Relaxed structures from a DFT study of interstitial Ru in AlF3 (R-3c)

They can include metastable forms and reference structures, such as a clean host or a free molecule. Learned potentials proposed many of the starting structures, and made any amorphous part.

A periodic cell (Al38F114Ru, charge +3, atomic moments summing to 1 μB), relaxed in r2SCAN:
153
Lattice="0 0 -12.4844 7.326 9.8692 4.1615 12.21 -1.4099 -4.1615" pbc="T T T"
F 12.604 0.034 -15.622
Al 12.154 1.338 -14.509
F 13.646 1.088 -13.56
F 11.79 2.828 -13.56
F 6.317 0.278 -13.503
F 11.187 0.309 -13.463
F 8.749 1.067 -13.484
F 16.115 5.303 -13.462
Al 12.211 4.227 -12.5
Al 4.897 -0.028 -12.447
Al 9.745 -0.015 -12.439
F 3.429 -0.356 -11.471
F 8.308 3.15 -11.477
F 13.208 3.138 -11.465
F 10.77 3.908 -11.465
F 12.655 5.635 -11.465
F 15.658 7.386 -11.451
F 18.089 8.152 -11.451
F 10.768 -1.086 -11.423
F 8.33 -0.3 -11.389
F 5.326 1.391 -11.412
F 10.226 1.428 -11.377
F 3.447 3.108 -11.382
F 5.87 3.898 -11.443
F 15.628 3.908 -11.377
Al 14.646 2.739 -10.45
Al 9.706 2.863 -10.45
Al 4.925 2.8 -10.359
Al 12.281 7.079 -10.45
Al 17.105 7.064 -10.415
F 1.972 0.015 -9.397
F 11.742 0.021 -9.39
F 13.611 1.67 -9.42
F 9.296 4.294 -9.421
F 16.088 5.926 -9.39
F 8.801 6.736 -9.39
F 13.725 6.718 -9.42
F 6.902 0.04 -9.333
F 3.898 1.72 -9.346
F 8.833 1.814 -9.304
F 6.367 2.509 -9.341
F 11.345 2.824 -9.296
F 4.469 4.221 -9.323
F 13.859 4.18 -9.296
F 11.428 5.679 -9.297
F 6.348 5.967 -9.33
F 11.809 8.359 -9.304
F 16.648 8.436 -9.33
Al 12.274 1.268 -8.281
Al 2.448 1.378 -8.341
Al 7.343 1.432 -8.285
Al 12.211 4.227 -8.308
Al 4.908 5.624 -8.277
Al 9.616 5.652 -8.282
Al 14.742 5.763 -8.281
F 12.714 2.802 -7.399
F 10.725 4.505 -7.399
F 13.194 5.376 -7.399
F 3.456 0.31 -7.281
F 8.36 0.323 -7.309
F 1.013 1.073 -7.288
F 5.899 1.095 -7.251
F 10.798 1.086 -7.304
F 2.886 2.795 -7.315
F 15.639 4.576 -7.306
F 5.324 7.044 -7.261
F 10.196 7.021 -7.305
F 8.301 8.785 -7.301
F 13.25 0.28 -7.233
F 7.765 2.824 -7.233
F 5.863 4.541 -7.228
F 8.272 5.301 -7.234
F 15.11 7.103 -7.233
F 13.219 8.779 -7.234
Al 9.77 -0.05 -6.276
Al 9.726 8.48 -6.277
Al 4.879 0.042 -6.197
Al 7.285 4.204 -6.185
Al 14.653 8.506 -6.185
F 6.328 -0.307 -5.184
F 11.201 -0.325 -5.227
F 9.264 1.321 -5.21
F 4.411 1.438 -5.18
F 14.267 1.429 -5.164
F 6.282 3.136 -5.17
F 8.758 3.848 -5.163
F 6.909 5.622 -5.161
F 16.659 5.632 -5.228
F 8.771 7.378 -5.228
F 13.607 7.409 -5.163
F 18.534 7.375 -5.212
F 6.324 8.131 -5.212
F 16.069 8.124 -5.16
F 11.165 8.231 -5.209
F 11.178 2.932 -5.12
F 3.78 3.92 -5.143
F 13.852 3.987 -5.117
F 11.601 5.771 -5.118
Al 9.635 2.667 -4.163
Al 14.851 2.778 -4.163
Al 17.104 7.029 -4.179
Al 7.339 7.065 -4.179
Al 12.146 7.241 -4.162
Al 4.856 2.82 -4.123
Ru 12.208 4.23 -4.094
F 13.121 2.58 -3.197
F 10.328 4.264 -3.197
F 13.181 5.843 -3.194
F 2.904 -0.017 -3.065
F 7.77 0.014 -3.12
F 5.87 1.738 -3.089
F 3.438 2.489 -3.073
F 8.296 2.508 -3.059
F 5.307 4.255 -3.146
F 8.383 5.984 -3.139
F 5.903 6.743 -3.139
F 15.645 6.666 -3.138
F 17.544 8.433 -3.139
F 7.786 8.453 -3.127
F 12.678 8.479 -3.059
F 10.702 1.732 -3.043
F 15.129 4.169 -3.041
F 10.803 6.785 -3.043
Al 4.926 5.663 -2.114
Al 7.336 9.85 -2.092
Al 2.484 1.384 -2.023
Al 7.292 1.382 -2.036
Al 14.741 5.624 -2.024
Al 9.737 5.721 -2.025
F 8.774 4.553 -1.078
F 13.634 4.563 -1.075
F 6.358 5.331 -1.074
F 11.21 5.29 -1.077
F 14.211 7.041 -1.077
F 16.093 8.745 -1.074
F 1.445 0.35 -0.998
F 3.911 1.05 -1.009
F 6.87 2.811 -1.024
F 3.991 4.542 -1.047
F 9.33 7.072 -0.979
F 11.204 8.807 -0.999
F 8.752 9.56 -1.007
Al 7.299 4.237 -0.018
Al 9.77 8.484 0.046
Al 14.675 8.477 -0.018
Al 19.516 8.46 -0.018
F 7.753 5.633 1.034
F 5.874 7.357 1.033
F 13.229 8.147 1.008
F 10.78 7.346 1.108
F 8.332 8.133 1.061
Al 7.308 7.048 2.069
F 6.89 8.458 3.11

A periodic cell (Al16F48Ru, charge +2), relaxed in r2SCAN:
65
Lattice="-4.884 -8.4593 0 -9.768 0 0 -4.884 -2.8198 -8.323" pbc="T T T"
F -14.204 -9.891 -7.264
F -9.318 -9.865 -7.309
F -16.091 -8.144 -7.31
F -11.195 -8.136 -7.318
F -13.652 -7.38 -7.315
F -8.748 -7.359 -7.266
F -6.823 -5.662 -7.313
F -11.769 -5.626 -7.323
F -13.669 -3.894 -7.262
F -8.818 -3.948 -7.32
F -11.212 -3.133 -7.306
F -6.334 -3.074 -7.32
Al -7.325 -4.224 -6.509
Al -9.768 -8.48 -6.278
Al -14.667 -8.444 -6.277
Al -12.186 -4.22 -6.279
F -10.81 -9.567 -5.226
F -15.653 -9.495 -5.204
F -8.365 -8.809 -5.204
F -13.23 -8.687 -5.203
F -10.277 -7.114 -5.204
F -15.091 -6.993 -5.231
F -8.338 -5.463 -5.238
F -13.115 -5.349 -5.212
F -10.718 -4.581 -5.233
F -5.744 -4.486 -5.237
F -12.603 -2.843 -5.201
F -7.879 -2.735 -5.246
Al -17.091 -9.869 -4.187
Al -12.236 -9.696 -4.174
Al -14.485 -5.697 -4.176
Al -9.898 -5.749 -4.175
Ru -7.32 -4.23 -3.963
F -6.346 -5.91 -3.151
F -9.269 -4.231 -3.156
F -6.352 -2.54 -3.157
F -11.708 -8.424 -3.096
F -6.924 -8.437 -3.141
F -13.649 -6.793 -3.099
F -8.792 -6.703 -3.118
F -11.27 -5.926 -3.104
F -4.441 -4.262 -3.12
F -11.17 -2.472 -3.138
F -3.877 -1.779 -3.14
F -8.737 -1.723 -3.126
Al -7.354 -7.099 -2.046
Al -12.208 -7.046 -2.034
Al -9.794 -2.767 -2.045
Al -4.821 -2.82 -2.045
F -5.863 -7.378 -1.089
F -7.745 -5.639 -1.079
F -10.775 -3.916 -1.08
F -5.895 -3.889 -1.086
F -8.332 -3.16 -1.084
F -5.33 -1.389 -1.089
F -13.169 -8.17 -1.04
F -8.336 -8.158 -1.021
F -10.754 -7.32 -1.042
F -12.695 -5.65 -1.042
F -3.419 -3.138 -1.011
F -10.216 -1.391 -1.014
Al -14.607 -8.433 -0.024
Al -9.809 -8.434 -0.025
Al -12.206 -4.275 -0.021
Al -7.323 -4.229 -0.008

A periodic cell (Al16F48Ru, charge +4, net moment 2 μB), relaxed in HSE06:
65
Lattice="-4.884 -8.4593 0 -9.768 0 0 -4.884 -2.8198 -8.323" pbc="T T T"
Al -9.688 -11.163 -8.253
Al -17.031 -7.176 -8.257
Al -12.208 -7.05 -8.278
Al -9.904 -2.811 -8.257
Al -7.322 -4.228 -8.227
F -6.779 -5.656 -7.381
F -8.83 -3.99 -7.382
F -6.36 -3.045 -7.38
F -14.188 -9.925 -7.254
F -9.276 -9.815 -7.258
F -16.071 -8.208 -7.262
F -11.175 -8.122 -7.291
F -13.658 -7.407 -7.3
F -8.728 -7.324 -7.254
F -11.796 -5.618 -7.294
F -13.709 -3.899 -7.252
F -11.277 -3.13 -7.262
Al -14.65 -8.454 -6.24
Al -9.769 -8.458 -6.235
Al -12.206 -4.233 -6.237
F -10.833 -9.56 -5.174
F -15.636 -9.501 -5.174
F -8.366 -8.79 -5.175
F -13.236 -8.656 -5.172
F -10.285 -7.124 -5.167
F -15.076 -6.973 -5.188
F -13.095 -5.349 -5.165
F -10.712 -4.605 -5.181
F -12.616 -2.851 -5.177
F -8.301 -5.475 -5.106
F -5.737 -4.446 -5.114
F -7.902 -2.73 -5.123
Al -17.092 -9.868 -4.204
Ru -7.319 -4.231 -4.159
Al -12.272 -9.634 -4.149
Al -9.949 -5.802 -4.13
Al -14.42 -5.712 -4.138
F -6.437 -5.772 -3.214
F -9.102 -4.217 -3.223
F -6.438 -2.724 -3.214
F -6.932 -8.419 -3.131
F -11.151 -2.475 -3.131
F -3.896 -1.798 -3.134
F -11.7 -8.436 -3.035
F -13.662 -6.808 -3.035
F -8.828 -6.723 -3.009
F -11.277 -5.917 -3.033
F -4.405 -4.286 -3.008
F -8.738 -1.678 -3.012
Al -12.211 -7.055 -1.98
Al -7.34 -7.103 -2.026
Al -9.805 -2.774 -2.027
Al -4.816 -2.813 -2.021
F -5.814 -7.367 -1.123
F -10.793 -3.968 -1.126
F -5.359 -1.358 -1.127
F -13.186 -8.2 -1.004
F -10.726 -7.326 -1.009
F -7.711 -5.682 -1.036
F -12.714 -5.632 -1.006
F -5.866 -3.841 -1.032
F -8.386 -3.167 -1.04
F -8.132 -8.415 -0.934
F -3.289 -2.838 -0.934
F -10.544 -1.436 -0.933

A periodic cell (Al16F48Ru, charge +3, net moment 1 μB), relaxed in HSE06:
65
Lattice="-4.884 -8.4593 0 -9.768 0 0 -4.884 -2.8198 -8.323" pbc="T T T"
Al -9.683 -11.173 -8.261
Al -17.04 -7.174 -8.261
Al -12.208 -7.049 -8.289
Al -9.899 -2.801 -8.261
Al -7.323 -4.23 -8.228
F -6.794 -5.66 -7.379
F -8.827 -3.973 -7.379
F -6.35 -3.056 -7.379
F -14.193 -9.91 -7.266
F -9.283 -9.818 -7.262
F -16.067 -8.199 -7.262
F -11.173 -8.118 -7.302
F -13.651 -7.412 -7.302
F -8.739 -7.339 -7.268
F -11.801 -5.62 -7.301
F -13.692 -3.901 -7.267
F -11.274 -3.133 -7.264
Al -9.78 -8.458 -6.227
Al -14.641 -8.447 -6.227
Al -12.201 -4.243 -6.227
F -10.833 -9.557 -5.201
F -15.638 -9.51 -5.184
F -8.36 -8.79 -5.186
F -13.232 -8.661 -5.16
F -10.299 -7.13 -5.161
F -15.067 -6.984 -5.202
F -13.09 -5.355 -5.159
F -10.721 -4.604 -5.202
F -12.622 -2.846 -5.186
F -8.328 -5.558 -5.065
F -5.67 -4.435 -5.065
F -7.97 -2.695 -5.065
Al -17.091 -9.869 -4.206
Al -12.271 -9.693 -4.152
Al -9.886 -5.783 -4.152
Al -14.465 -5.672 -4.152
Ru -7.322 -4.229 -4.094
F -6.405 -5.859 -3.19
F -9.194 -4.212 -3.191
F -6.373 -2.619 -3.19
F -11.718 -8.442 -3.059
F -6.915 -8.44 -3.134
F -13.659 -6.778 -3.06
F -11.248 -5.929 -3.061
F -11.174 -2.479 -3.134
F -3.883 -1.772 -3.136
F -8.836 -6.759 -2.967
F -4.377 -4.275 -2.967
F -8.759 -1.656 -2.969
Al -7.313 -7.089 -2.062
Al -9.805 -2.81 -2.062
Al -4.853 -2.79 -2.062
Al -12.208 -7.049 -2.025
F -5.809 -7.38 -1.118
F -10.809 -3.966 -1.118
F -5.351 -1.342 -1.119
F -13.185 -8.181 -1.016
F -10.737 -7.33 -1.017
F -7.696 -5.681 -1.037
F -12.699 -5.635 -1.017
F -5.878 -3.825 -1.035
F -8.395 -3.181 -1.037
F -8.118 -8.41 -0.933
F -3.305 -2.826 -0.934
F -10.547 -1.451 -0.933

A periodic cell (Al16F48Ru, charge +2), relaxed in HSE06:
65
Lattice="-4.884 -8.4593 0 -9.768 0 0 -4.884 -2.8198 -8.323" pbc="T T T"
Al -14.657 -11.232 -8.299
Al -17.051 -7.074 -8.297
Al -12.256 -7.078 -8.297
Al -4.887 -2.821 -8.319
F -14.178 -9.858 -7.279
F -9.363 -9.868 -7.25
F -16.103 -8.18 -7.279
F -13.688 -7.351 -7.281
F -8.756 -7.365 -7.312
F -11.775 -5.66 -7.309
F -8.786 -3.901 -7.312
F -11.227 -8.124 -7.23
F -6.891 -5.661 -7.229
F -13.636 -3.88 -7.248
F -6.315 -3.174 -7.249
F -11.193 -3.14 -7.232
Al -14.655 -8.462 -6.284
Al -9.737 -8.411 -6.28
Al -12.187 -4.285 -6.279
Al -7.389 -4.227 -6.28
F -15.605 -9.574 -5.22
F -10.74 -9.597 -5.167
F -8.303 -8.812 -5.206
F -13.214 -8.727 -5.223
F -15.143 -7.08 -5.223
F -10.154 -7.073 -5.186
F -13.251 -5.323 -5.203
F -8.338 -5.257 -5.185
F -10.818 -4.593 -5.187
F -5.859 -4.502 -5.165
F -12.711 -2.821 -5.167
F -7.76 -2.784 -5.207
Ru -4.886 -2.82 -4.35
Al -16.971 -9.762 -4.147
Al -12.371 -9.817 -4.147
Al -14.625 -5.804 -4.148
Al -9.771 -5.641 -4.138
F -11.787 -8.517 -3.093
F -6.833 -8.397 -3.121
F -13.628 -6.806 -3.121
F -8.722 -6.684 -3.119
F -11.201 -6.028 -3.121
F -6.272 -5.948 -3.092
F -4.341 -4.298 -3.076
F -9.392 -4.21 -3.12
F -6.445 -2.557 -3.082
F -11.255 -2.457 -3.091
F -8.855 -1.718 -3.122
F -3.878 -1.606 -3.08
Al -12.195 -7.063 -2.047
Al -7.328 -7.029 -2.046
Al -9.791 -2.831 -2.046
Al -4.884 -2.824 -1.805
F -8.359 -8.138 -1.062
F -12.64 -5.615 -1.061
F -8.314 -3.169 -1.061
F -13.214 -8.114 -1.008
F -10.779 -7.376 -1.011
F -5.908 -7.388 -1.008
F -7.764 -5.646 -1.01
F -5.877 -3.967 -0.999
F -10.767 -3.902 -1.008
F -3.396 -3.105 -1
F -10.19 -1.423 -1.006
F -5.383 -1.391 -1.005

A periodic cell (Al16F48Ru, charge +1, net moment 3 μB), relaxed in HSE06:
65
Lattice="-4.884 -8.4593 0 -9.768 0 0 -4.884 -2.8198 -8.323" pbc="T T T"
Al -14.647 -11.246 -8.32
Al -17.088 -7.07 -8.31
Al -12.228 -7.065 -8.298
F -14.224 -9.868 -7.259
F -16.087 -8.126 -7.251
F -11.201 -8.127 -7.267
F -13.649 -7.378 -7.258
F -8.757 -7.407 -7.275
F -6.956 -5.654 -7.297
F -13.581 -3.9 -7.33
F -8.785 -3.875 -7.272
F -11.18 -3.188 -7.32
F -6.307 -3.235 -7.27
F -9.401 -9.902 -7.21
F -11.781 -5.682 -7.238
Al -12.143 -4.255 -6.275
Al -7.406 -4.273 -6.258
Al -14.64 -8.458 -6.241
Al -9.768 -8.404 -6.229
F -12.401 -2.744 -5.268
F -13.222 -8.799 -5.185
F -8.335 -8.798 -5.154
F -15.036 -7.08 -5.167
F -10.189 -7.034 -5.18
F -8.398 -5.299 -5.201
F -13.275 -5.174 -5.151
F -6.014 -4.777 -5.214
F -10.788 -4.597 -5.181
F -7.684 -2.833 -5.162
F -15.604 -9.481 -5.139
F -10.842 -9.41 -5.137
Ru -4.821 -2.853 -5.008
Al -17.003 -9.807 -4.107
Al -12.287 -9.838 -4.094
Al -14.672 -5.726 -4.102
Al -9.78 -5.644 -4.118
F -11.823 -8.46 -3.059
F -6.878 -8.437 -3.064
F -13.63 -6.718 -3.094
F -8.758 -6.712 -3.094
F -11.212 -5.981 -3.099
F -6.319 -5.997 -3.065
F -9.353 -4.231 -3.098
F -4.54 -4.249 -3.054
F -11.207 -2.481 -3.078
F -3.839 -1.765 -3.087
F -8.81 -1.749 -3.1
F -6.373 -2.447 -3.014
Al -12.2 -7.038 -2.041
Al -7.343 -7.037 -2.032
Al -9.776 -2.843 -2.042
Al -4.903 -2.812 -1.976
F -13.23 -8.086 -1.008
F -8.331 -8.123 -1.016
F -10.766 -7.36 -1.022
F -5.911 -7.381 -0.989
F -12.644 -5.636 -1.023
F -7.77 -5.637 -1.009
F -10.778 -3.908 -1.015
F -5.903 -3.886 -0.98
F -8.337 -3.161 -1.014
F -3.457 -3.173 -1.019
F -10.194 -1.417 -1.03
F -5.292 -1.382 -1.026
Al -9.774 -0.014 -0.018

A periodic cell (Al16F48Ru), relaxed in HSE06:
65
Lattice="-4.884 -8.4593 0 -9.768 0 0 -4.884 -2.8198 -8.323" pbc="T T T"
Al -12.21 -6.972 -8.304
Al -9.781 -2.839 -8.266
F -9.357 -9.816 -7.388
F -14.218 -9.843 -7.291
F -16.062 -8.083 -7.289
F -11.197 -8.103 -7.346
F -8.74 -7.365 -7.288
F -11.725 -5.589 -7.322
F -6.88 -5.592 -7.332
F -13.587 -3.796 -7.288
F -6.304 -3.079 -7.257
F -13.612 -7.345 -7.248
F -8.744 -3.88 -7.233
F -11.148 -3.143 -7.192
Al -9.777 -8.481 -6.313
Al -14.639 -8.445 -6.251
Al -7.258 -4.191 -6.274
Al -12.13 -4.243 -6.218
F -8.34 -8.879 -5.307
F -10.224 -7.087 -5.32
F -13.145 -5.344 -5.276
F -5.785 -4.551 -5.269
F -15.66 -9.534 -5.24
F -10.791 -9.524 -5.247
F -13.218 -8.803 -5.206
F -15.032 -7.036 -5.228
F -8.171 -5.294 -5.227
F -10.722 -4.726 -5.164
F -7.713 -2.821 -5.169
F -12.576 -2.886 -5.148
Al -17.101 -9.88 -4.211
Al -12.204 -9.838 -4.158
Al -14.52 -5.621 -4.228
Al -9.773 -5.985 -4.042
F -6.901 -8.445 -3.241
F -13.521 -6.685 -3.192
F -4.401 -4.186 -3.174
F -11.778 -8.449 -3.114
F -9.25 -7.562 -3.128
F -6.04 -6.033 -3.126
Ru -7.798 -5.042 -3.127
F -9.532 -4.018 -3.131
F -11.238 -2.361 -3.061
F -6.294 -2.443 -3.128
F -8.749 -1.675 -3.081
F -3.869 -1.736 -3.141
F -11.191 -5.969 -3.017
Al -7.623 -7.226 -2.215
Al -4.858 -2.8 -2.097
Al -12.215 -7.062 -2.045
Al -9.816 -2.698 -2.028
F -13.302 -8.107 -1.105
F -6.056 -7.421 -1.093
F -5.911 -3.861 -1.085
F -12.635 -5.64 -1.016
F -7.822 -5.496 -1.029
F -10.786 -3.849 -1.028
F -3.455 -3.16 -1.049
F -8.373 -3.057 -0.987
F -10.262 -1.369 -0.977
F -5.293 -1.419 -1.008
F -8.35 -8.168 -0.937
F -10.843 -7.432 -0.95
Al -4.934 -8.397 -0.037
Al -2.434 -4.212 -0.004

A periodic cell (Al16F48Ru, charge -2), relaxed in HSE06:
65
Lattice="-4.884 -8.4593 0 -9.768 0 0 -4.884 -2.8198 -8.323" pbc="T T T"
Al -9.788 -2.896 -8.294
F -9.363 -9.78 -7.356
F -11.169 -8.012 -7.393
F -13.693 -7.388 -7.38
F -6.837 -5.579 -7.371
F -16.097 -8.08 -7.306
F -8.726 -7.336 -7.333
F -11.794 -5.611 -7.337
F -13.636 -3.753 -7.259
F -11.227 -3.165 -7.322
F -8.788 -3.927 -7.23
F -6.334 -3.098 -7.232
F -14.398 -9.987 -7.135
Al -14.643 -8.426 -6.295
Al -9.819 -8.39 -6.339
Al -12.083 -4.291 -6.268
Al -7.313 -4.239 -6.257
F -8.267 -5.436 -5.392
F -10.819 -9.497 -5.278
F -13.204 -8.785 -5.262
F -8.372 -8.817 -5.311
F -14.988 -6.993 -5.267
F -10.194 -7.045 -5.262
F -13.165 -5.275 -5.277
F -15.673 -9.386 -5.163
F -10.718 -4.628 -5.194
F -5.845 -4.556 -5.245
F -12.508 -2.8 -5.194
F -7.755 -2.838 -5.167
Al -12.217 -9.827 -4.189
Al -7.353 -9.787 -4.182
Al -14.503 -5.592 -4.231
Al -9.521 -6.003 -3.95
F -6.986 -8.356 -3.17
F -13.434 -6.663 -3.242
F -4.332 -4.131 -3.22
F -6.315 -2.46 -3.171
F -3.911 -1.724 -3.177
F -11.753 -8.447 -3.137
F -9.284 -7.595 -3.072
F -5.915 -5.966 -3.071
F -9.445 -3.887 -3.148
F -8.756 -1.566 -3.104
F -11.094 -5.941 -3.043
F -11.24 -2.287 -3.047
Ru -7.679 -4.951 -2.906
Al -12.14 -7.032 -2.085
Al -4.865 -2.799 -2.112
Al -7.711 -7.101 -1.979
Al -9.793 -2.642 -2.024
F -13.235 -8.055 -1.087
F -5.938 -7.439 -1.079
F -12.604 -5.607 -1.065
F -5.795 -3.886 -1.103
F -10.79 -3.832 -1.068
F -3.42 -3.101 -1.079
F -5.389 -1.445 -1.051
F -8.352 -8.493 -1.008
F -10.774 -7.398 -0.976
F -10.277 -1.328 -0.974
F -8.423 -2.915 -0.938
Al -7.505 -4.568 -0.441
F -7.924 -6.367 -0.283
Al -4.911 -8.382 -0.004
Al -12.194 -4.181 -0.039

A periodic cell (Al16F48Ru, charge -4), relaxed in HSE06:
65
Lattice="-4.884 -8.4593 0 -9.768 0 0 -4.884 -2.8198 -8.323" pbc="T T T"
Al -9.856 -11.218 -8.319
Al -7.35 -7.04 -8.303
F -11.355 -3.47 -7.584
F -13.69 -7.505 -7.454
F -7.212 -5.431 -7.528
F -14.684 -9.796 -7.314
F -11.196 -8.037 -7.26
F -8.821 -7.355 -7.272
F -13.839 -3.883 -7.334
F -6.467 -3.049 -7.32
F -9.401 -9.848 -7.232
F -8.928 -3.667 -7.216
F -12.069 -5.665 -7.115
F -16.139 -7.701 -6.994
Al -7.529 -4.142 -6.321
Al -9.776 -8.435 -6.199
Al -14.681 -8.333 -6.175
Al -12.432 -4.083 -5.97
F -11.794 -2.349 -5.719
F -13.107 -8.838 -5.434
F -6.25 -4.722 -5.418
F -14.789 -6.773 -5.344
F -8.561 -5.233 -5.327
F -10.812 -9.533 -5.214
F -8.383 -8.838 -5.19
F -7.826 -2.779 -5.167
F -10.161 -7.068 -5.123
F -10.847 -4.553 -5.145
F -15.459 -9.107 -4.912
F -12.544 -6.297 -4.676
Ru -4.652 -3.551 -4.665
Al -12.295 -9.776 -4.177
Al -2.947 -1.959 -4.229
Al -9.839 -5.6 -4.126
Al -14.099 -5.784 -3.999
F -11.781 -8.389 -3.222
F -8.64 -6.548 -3.192
F -13.92 -7.469 -3.126
F -6.139 -5.9 -3.065
F -9.365 -4.128 -3.14
F -11.269 -2.459 -3.121
F -6.474 -2.328 -3.069
F -8.833 -1.669 -3.14
F -6.805 -8.33 -2.904
F -11.012 -5.949 -2.866
F -3.828 -1.21 -2.833
F -13.353 -5.498 -2.375
Al -4.741 -2.8 -2.367
Al -12.386 -7.004 -2.131
Al -7.236 -6.926 -2.111
Al -9.848 -2.724 -2.11
F -10.88 -7.617 -1.242
F -3.455 -3.375 -1.173
F -7.71 -5.485 -1.122
F -8.408 -3.046 -1.051
F -10.29 -1.317 -1.076
F -10.778 -3.814 -1.002
F -5.937 -3.783 -1.022
F -5.126 -1.533 -1.012
F -13.269 -8.08 -0.946
F -8.417 -7.852 -0.92
F -5.912 -7.204 -0.884
F -12.237 -5.88 -0.515
Al -9.931 -8.461 -0.079
Al -7.338 -4.117 -0.005

A periodic cell (Al16F48Ru, charge -3, net moment 1 μB), relaxed in HSE06:
65
Lattice="-4.884 -8.4593 0 -9.768 0 0 -4.884 -2.8198 -8.323" pbc="T T T"
Al -9.794 -11.271 -8.32
Al -12.232 -7.054 -8.316
Al -9.842 -2.824 -8.257
Al -7.331 -7.056 -8.24
F -13.163 -3.512 -7.724
F -8.481 -3.755 -7.533
F -14.291 -9.754 -7.423
F -9.41 -9.82 -7.303
F -11.242 -8.124 -7.292
F -13.641 -7.361 -7.258
F -11.803 -5.646 -7.278
F -16.079 -8.11 -7.234
F -8.787 -7.456 -7.21
F -6.873 -5.694 -7.214
F -6.116 -3.278 -7.149
F -10.996 -3.244 -7.019
Al -14.609 -8.473 -6.194
Al -9.874 -8.499 -6.184
F -14.177 -4.78 -6.24
Al -12.352 -4.284 -6.212
Al -7.355 -4.254 -6.129
F -8.757 -5.448 -5.594
F -8.849 -2.661 -5.456
F -10.883 -9.629 -5.265
F -15.757 -9.474 -5.203
F -13.197 -8.862 -5.233
F -14.979 -7.07 -5.192
F -12.721 -2.806 -5.181
F -8.443 -8.829 -5.138
F -10.37 -7.136 -5.134
F -10.828 -4.444 -5.061
F -12.714 -5.542 -4.909
Al -14.504 -5.398 -4.508
Al -7.482 -2.071 -4.487
Al -9.86 -5.631 -4.221
Al -2.475 -1.403 -4.131
Ru -6.771 -4.39 -3.897
F -8.671 -6.637 -3.294
F -6.915 -8.442 -3.102
F -11.87 -8.337 -3.107
F -13.695 -6.475 -3.14
F -9.358 -4.253 -3.082
F -11.194 -2.454 -3.114
F -8.722 -1.816 -3.086
F -4.047 -4.012 -2.98
F -3.796 -1.612 -2.963
F -11.075 -5.973 -2.944
F -6.18 -2.238 -2.892
F -6.229 -6.075 -2.634
Al -12.333 -7.016 -2.153
Al -9.768 -2.825 -2.078
Al -7.444 -7.072 -2.028
Al -4.8 -2.79 -1.997
F -8.702 -8.018 -1.257
F -13.641 -7.879 -1.288
F -12.626 -5.589 -0.992
F -7.912 -5.636 -0.97
F -10.793 -3.87 -1.02
F -5.892 -3.925 -1.01
F -8.343 -3.172 -1.022
F -10.178 -1.454 -1.007
F -6.296 -7.596 -0.768
F -11.113 -7.541 -0.846
F -3.451 -3.092 -0.839
F -5.314 -1.488 -0.838

A periodic cell (Al16F48Ru, charge +5, net moment 3 μB), relaxed in HSE06:
65
Lattice="-4.884 -8.4593 0 -9.768 0 0 -4.884 -2.8198 -8.323" pbc="T T T"
Al -12.208 -7.049 -8.278
Al -9.695 -11.157 -8.241
Al -17.021 -7.172 -8.243
Al -7.324 -4.23 -8.228
Al -9.906 -2.819 -8.242
F -6.758 -5.647 -7.381
F -8.833 -4.011 -7.38
F -6.38 -3.032 -7.38
F -9.273 -9.815 -7.253
F -16.071 -8.208 -7.254
F -11.176 -8.13 -7.299
F -13.661 -7.403 -7.3
F -11.788 -5.615 -7.299
F -11.28 -3.125 -7.255
F -14.177 -9.939 -7.231
F -8.722 -7.31 -7.234
F -13.725 -3.901 -7.232
Al -14.652 -8.453 -6.247
Al -9.77 -8.463 -6.247
Al -12.201 -4.231 -6.247
F -10.873 -9.592 -5.167
F -15.635 -9.476 -5.161
F -8.391 -8.805 -5.163
F -13.241 -8.636 -5.165
F -10.314 -7.149 -5.166
F -15.077 -6.932 -5.167
F -8.22 -5.49 -5.192
F -13.065 -5.359 -5.164
F -10.671 -4.621 -5.167
F -5.781 -4.375 -5.191
F -12.594 -2.866 -5.163
F -7.966 -2.818 -5.19
Ru -7.322 -4.231 -4.254
Al -17.091 -9.869 -4.205
Al -12.269 -9.55 -4.113
Al -10.011 -5.851 -4.112
Al -14.341 -5.746 -4.112
F -6.482 -5.659 -3.265
F -8.982 -4.244 -3.267
F -6.506 -2.787 -3.266
F -6.95 -8.402 -3.129
F -11.124 -2.467 -3.129
F -3.899 -1.821 -3.131
F -11.661 -8.408 -2.994
F -13.657 -6.844 -2.995
F -8.833 -6.714 -3.045
F -11.305 -5.898 -2.996
F -4.417 -4.295 -3.045
F -8.722 -1.68 -3.046
Al -7.381 -7.134 -1.989
Al -4.78 -2.827 -1.99
Al -9.81 -2.727 -1.989
Al -12.207 -7.05 -1.915
F -5.829 -7.358 -1.127
F -7.725 -5.68 -1.055
F -10.779 -3.96 -1.128
F -5.866 -3.851 -1.054
F -8.379 -3.157 -1.055
F -5.362 -1.37 -1.128
F -13.183 -8.215 -0.981
F -10.709 -7.311 -0.983
F -12.729 -5.622 -0.983
F -8.152 -8.429 -0.927
F -3.272 -2.847 -0.928
F -10.546 -1.412 -0.928
